Relaxed structures: HfNbTi2Si4

Hydrostatic pressure was applied to HfNbTi2Si4. The atoms and the lattice relaxed at each pressure.

HfNbTi2Si4 (Pmmm), at 2 GPa, relaxed in r2SCAN:
{"group": "Pmmm", "cell": {"a": 3.629, "b": 4.481, "c": 7.547}, "sites": [["Hf", "1e", 0, 0.5, 0], ["Nb", "1b", 0.5, 0, 0], ["Si", "2q", 0, 0, 0.2584], ["Si", "2t", 0.5, 0.5, 0.2614], ["Ti", "1d", 0.5, 0, 0.5], ["Ti", "1g", 0, 0.5, 0.5]]}

HfNbTi2Si4 (Pmmm), at 2 GPa, relaxed in PBE:
{"group": "Pmmm", "cell": {"a": 3.644, "b": 4.509, "c": 7.565}, "sites": [["Hf", "1e", 0, 0.5, 0], ["Nb", "1b", 0.5, 0, 0], ["Si", "2q", 0, 0, 0.2584], ["Si", "2t", 0.5, 0.5, 0.2617], ["Ti", "1d", 0.5, 0, 0.5], ["Ti", "1g", 0, 0.5, 0.5]]}

HfNbTi2Si4 (Pmmm), at 4 GPa, relaxed in r2SCAN:
{"group": "Pmmm", "cell": {"a": 3.615, "b": 4.439, "c": 7.537}, "sites": [["Hf", "1e", 0, 0.5, 0], ["Nb", "1b", 0.5, 0, 0], ["Si", "2q", 0, 0, 0.2587], ["Si", "2t", 0.5, 0.5, 0.2615], ["Ti", "1d", 0.5, 0, 0.5], ["Ti", "1g", 0, 0.5, 0.5]]}

HfNbTi2Si4 (Pmmm), at 4 GPa, relaxed in PBE:
{"group": "Pmmm", "cell": {"a": 3.629, "b": 4.468, "c": 7.554}, "sites": [["Hf", "1e", 0, 0.5, 0], ["Nb", "1b", 0.5, 0, 0], ["Si", "2q", 0, 0, 0.2587], ["Si", "2t", 0.5, 0.5, 0.2618], ["Ti", "1d", 0.5, 0, 0.5], ["Ti", "1g", 0, 0.5, 0.5]]}

HfNbTi2Si4 (Pmmm), at 6 GPa, relaxed in r2SCAN:
{"group": "Pmmm", "cell": {"a": 3.603, "b": 4.399, "c": 7.528}, "sites": [["Hf", "1e", 0, 0.5, 0], ["Nb", "1b", 0.5, 0, 0], ["Si", "2q", 0, 0, 0.259], ["Si", "2t", 0.5, 0.5, 0.2616], ["Ti", "1d", 0.5, 0, 0.5], ["Ti", "1g", 0, 0.5, 0.5]]}

HfNbTi2Si4 (Pmmm), at 6 GPa, relaxed in PBE:
{"group": "Pmmm", "cell": {"a": 3.616, "b": 4.43, "c": 7.542}, "sites": [["Hf", "1e", 0, 0.5, 0], ["Nb", "1b", 0.5, 0, 0], ["Si", "2q", 0, 0, 0.259], ["Si", "2t", 0.5, 0.5, 0.2619], ["Ti", "1d", 0.5, 0, 0.5], ["Ti", "1g", 0, 0.5, 0.5]]}
